Relaxed structures: ZrI2

One point defect at a time was put into a sheet of ZrI2: Zr vacancy; I vacancy (site 1 of 2); I vacancy (site 2 of 2). The perfect cell has 36 atoms. Its lattice was held, and the atoms relaxed.

A sheet of ZrI2, relaxed in PBEsol:
36
Lattice="-6.7786 11.0728 0 -6.7786 -11.0728 0 0 0 17.4695" pbc="T T F"
I -10.7 -4.614 6.562
I -3.922 -4.614 6.562
I -10.7 -0.923 6.562
I -3.922 -0.923 6.562
I -10.7 2.768 6.562
I -3.922 2.768 6.562
I -7.303 -10.15 7.106
I -7.303 -6.459 7.106
I -7.303 -2.768 7.106
I -7.303 0.923 7.106
I -7.303 4.614 7.106
I -7.303 8.305 7.106
Zr -4.677 -6.459 8.681
Zr -11.456 -2.768 8.681
Zr -4.677 -2.768 8.681
Zr -11.456 0.923 8.681
Zr -4.677 0.923 8.681
Zr -4.677 4.614 8.681
Zr -8.88 -4.614 8.788
Zr -8.88 -0.923 8.788
Zr -2.101 -0.923 8.788
Zr -8.88 2.768 8.788
Zr -2.101 2.768 8.788
Zr -8.88 6.459 8.788
I -6.255 -8.305 10.363
I -6.255 -4.614 10.363
I -6.255 -0.923 10.363
I -6.255 2.768 10.363
I -6.255 6.459 10.363
I -6.255 10.15 10.363
I -9.635 -2.768 10.907
I -2.857 -2.768 10.907
I -9.635 0.923 10.907
I -2.857 0.923 10.907
I -9.635 4.614 10.907
I -2.857 4.614 10.907

A neutral Zr vacancy in a sheet of ZrI2, 36-atom cell, spin-polarized, relaxed in PBEsol:
35
Lattice="-6.7786 11.0728 0 -6.7786 -11.0728 0 0 0 17.4695" pbc="T T F"
I -3.869 -4.528 6.501
I -10.648 -1.009 6.501
I -3.935 -0.886 6.569
I -3.955 2.768 6.593
I -3.935 6.422 6.569
I -7.278 -2.817 7.042
I -10.606 2.768 7.009
I -7.278 8.354 7.042
I -7.316 -10.164 7.073
I -7.316 -6.445 7.073
I -7.305 0.903 7.205
I -7.305 4.634 7.205
Zr -4.764 -6.139 8.672
Zr -11.474 -2.789 8.668
Zr -4.696 -2.748 8.668
Zr -11.543 0.602 8.672
Zr -4.724 0.943 8.716
Zr -4.724 4.593 8.716
Zr -8.883 -4.601 8.781
Zr -8.852 -1.077 8.759
Zr -2.105 -0.935 8.781
Zr -2.085 2.768 8.772
Zr -8.852 6.614 8.759
I -6.178 -8.305 10.236
I -6.307 -4.531 10.448
I -6.27 -0.92 10.381
I -6.27 6.457 10.381
I -6.307 10.067 10.448
I -6.146 2.768 10.467
I -9.615 0.926 10.674
I -9.615 4.611 10.674
I -9.593 -6.471 10.891
I -9.674 -2.805 10.915
I -2.895 -2.732 10.915
I -2.815 0.935 10.891

A neutral I vacancy (site 1 of 2) in a sheet of ZrI2, 36-atom cell, spin-polarized, relaxed in PBEsol:
35
Lattice="-6.7786 11.0728 0 -6.7786 -11.0728 0 0 0 17.4695" pbc="T T F"
I -10.699 -4.585 6.545
I -3.921 -0.951 6.545
I -3.907 2.768 6.541
I -3.94 -4.74 6.57
I -10.719 -0.796 6.57
I -7.261 -10.123 7.117
I -7.261 -6.486 7.117
I -7.309 -2.755 7.102
I -7.333 0.952 7.092
I -7.333 4.584 7.092
I -7.309 8.291 7.102
Zr -4.682 -6.488 8.749
Zr -4.677 -2.801 8.665
Zr -11.455 -2.735 8.665
Zr -4.676 0.923 8.654
Zr -11.461 0.952 8.749
Zr -4.676 4.614 8.654
Zr -8.874 -4.608 8.775
Zr -8.89 -0.886 8.794
Zr -2.095 -0.928 8.775
Zr -8.897 2.768 8.828
Zr -2.099 2.768 8.785
Zr -8.89 6.422 8.794
I -6.244 -0.928 10.33
I -6.244 6.464 10.33
I -6.276 -8.305 10.425
I -6.257 -4.611 10.379
I -6.224 2.768 10.36
I -6.257 10.148 10.379
I -9.633 -2.768 10.889
I -2.855 -2.768 10.889
I -2.864 0.917 10.889
I -2.864 4.62 10.889
I -9.618 0.917 10.958
I -9.618 4.619 10.958

A neutral I vacancy (site 2 of 2) in a sheet of ZrI2, 36-atom cell, spin-polarized, relaxed in PBEsol:
35
Lattice="-6.7786 11.0728 0 -6.7786 -11.0728 0 0 0 17.4695" pbc="T T F"
I -10.71 -4.614 6.56
I -3.932 -4.613 6.56
I -10.663 -0.912 6.577
I -3.959 -0.898 6.566
I -3.959 2.744 6.566
I -10.663 2.758 6.577
I -7.292 -10.15 7.106
I -7.301 -6.432 7.088
I -7.309 -2.636 7.098
I -7.309 4.482 7.098
I -7.301 8.278 7.088
Zr -4.672 -6.463 8.681
Zr -11.451 -2.765 8.681
Zr -4.67 -2.763 8.676
Zr -11.447 0.923 8.7
Zr -4.641 0.923 8.707
Zr -4.67 4.608 8.676
Zr -8.883 -4.597 8.779
Zr -8.895 -0.894 8.84
Zr -2.091 -0.936 8.781
Zr -8.895 2.74 8.84
Zr -2.091 2.781 8.781
Zr -8.883 6.443 8.779
I -6.259 -4.603 10.344
I -6.26 -0.902 10.341
I -6.26 2.748 10.341
I -6.259 6.448 10.344
I -6.262 -8.298 10.363
I -6.262 10.143 10.363
I -9.638 -2.763 10.911
I -2.85 -2.777 10.897
I -2.831 0.923 10.904
I -9.638 4.609 10.911
I -2.85 4.622 10.897
I -9.666 0.923 10.961
